Crystal record: InGaPBi (Cc)

InGaPBi was derived from Al2PBi (I-42d) by replacing 50% of the Al by Ga in an ordered pattern, then replacing Al by In.

How was it computed?
Our DFT code relaxed the cell in r2SCAN, with our DFT code's soft PAW datasets, plane waves to 500 eV, Gaussian smearing of 0.1 eV. A copy was also relaxed with PBEsol (our DFT code), the machine-learned potential MACE-MPA-0 and the hybrid LC-ωPBE (our DFT code).

Computing times, on virtual CPUs of a shared AMD EPYC server
Method | k-points | One run
r2SCAN (our DFT code) | 8×8×8 | 3.4 min on 2 CPUs
PBEsol (our DFT code) | 8×8×8 | 3 min on 1 CPU
TASK (VASP) | 8×8×8 | not given
HSE06 (our DFT code) | 8×8×8 | 2.9 min on 16 CPUs
LC-ωPBE (our DFT code) | 3×3×3 | 2.6 min on 1 CPU
MACE-MPA-0 | n/a | under 1 s on 1 CPU
One run is the wall time to compute the 8-atom cell from scratch, at fixed geometry with those k-points, plus any analysis of its bands, orbitals and charges, which differs between methods. Semilocal runs correct the energies, forces and stresses of LC-ωPBE (our DFT code) for a coarse k-mesh, and a single run's time leaves them out.

The formation energy's elemental references include orthorhombic P. LC-ωPBE is a long-range-corrected hybrid that was made for molecules, and leaves out a solid's screening.

What does the calculation predict?
Formation energy (eV/atom): r2SCAN gives −0.196, PBEsol gives −0.082, MACE-MPA-0 gives −0.121
Volume per atom (Å³): r2SCAN gives 28.21, PBEsol gives 27.85, MACE-MPA-0 gives 29.04, LC-ωPBE gives 26.40
Bulk modulus (GPa): MACE-MPA-0 gives 49
Highest TO phonon at Γ (cm⁻¹): r2SCAN gives 338, PBEsol gives 339, MACE-MPA-0 gives 299

It has no band gap in r2SCAN. It has none in HSE06 either.

What is known of its stability?
At 0 K, r2SCAN finds no imaginary vibration at the zone centre.

Where are the atoms?
The crystal is monoclinic, Cc (No. 9), with a = 8.676 Å, b = 8.674 Å, c = 7.340 Å, β = 125.2°. Its sites are Ga 4a (0.479, 0.100, 0.751); In 4a (0.023, 0.144, 0.749); P 4a (0.386, 0.113, 0.000); Bi 4a (0.362, 0.362, 0.500).